Relaxed structures: TiSe2

Hydrostatic pressure was applied to TiSe2. The atoms and the lattice relaxed at each pressure.

TiSe2 (P-3m1), relaxed in LDA (GPAW):
{"group": "P-3m1", "cell": {"a": 3.439, "c": 5.783}, "sites": [["Se", "2d", "1/3", "2/3", 0.2662], ["Ti", "1a", 0, 0, 0]]}

TiSe2 (P-3m1), at 0.5 GPa, relaxed in PBE+D3(BJ) (VASP):
{"group": "P-3m1", "cell": {"a": 3.472, "c": 5.823}, "sites": [["Se", "2d", "1/3", "2/3", 0.2672], ["Ti", "1a", 0, 0, 0]]}

TiSe2 (P-3m1), at 0.5 GPa, relaxed in LDA (GPAW):
{"group": "P-3m1", "cell": {"a": 3.431, "c": 5.754}, "sites": [["Se", "2d", "1/3", "2/3", 0.2678], ["Ti", "1a", 0, 0, 0]]}

TiSe2 (P-3m1), at 1 GPa, relaxed in PBE+D3(BJ) (VASP):
{"group": "P-3m1", "cell": {"a": 3.463, "c": 5.793}, "sites": [["Se", "2d", "1/3", "2/3", 0.2688], ["Ti", "1a", 0, 0, 0]]}

TiSe2 (P-3m1), at 1 GPa, relaxed in LDA (GPAW):
{"group": "P-3m1", "cell": {"a": 3.423, "c": 5.727}, "sites": [["Se", "2d", "1/3", "2/3", 0.2693], ["Ti", "1a", 0, 0, 0]]}

TiSe2 (P-3m1), at 1.5 GPa, relaxed in PBE+D3(BJ) (VASP):
{"group": "P-3m1", "cell": {"a": 3.454, "c": 5.766}, "sites": [["Se", "2d", "1/3", "2/3", 0.2702], ["Ti", "1a", 0, 0, 0]]}

TiSe2 (P-3m1), at 1.5 GPa, relaxed in LDA (GPAW):
{"group": "P-3m1", "cell": {"a": 3.415, "c": 5.703}, "sites": [["Se", "2d", "1/3", "2/3", 0.2706], ["Ti", "1a", 0, 0, 0]]}

TiSe2 (P-3m1), at 2 GPa, relaxed in PBE+D3(BJ) (VASP):
{"group": "P-3m1", "cell": {"a": 3.446, "c": 5.742}, "sites": [["Se", "2d", "1/3", "2/3", 0.2715], ["Ti", "1a", 0, 0, 0]]}

TiSe2 (P-3m1), at 2 GPa, relaxed in LDA (GPAW):
{"group": "P-3m1", "cell": {"a": 3.407, "c": 5.682}, "sites": [["Se", "2d", "1/3", "2/3", 0.2718], ["Ti", "1a", 0, 0, 0]]}

TiSe2 (P-3m1), at 2 GPa, relaxed in r2SCAN+rVV10 (VASP):
{"group": "P-3m1", "cell": {"a": 3.516, "c": 5.865}, "sites": [["Se", "2d", "1/3", "2/3", 0.2597], ["Ti", "1a", 0, 0, 0]]}
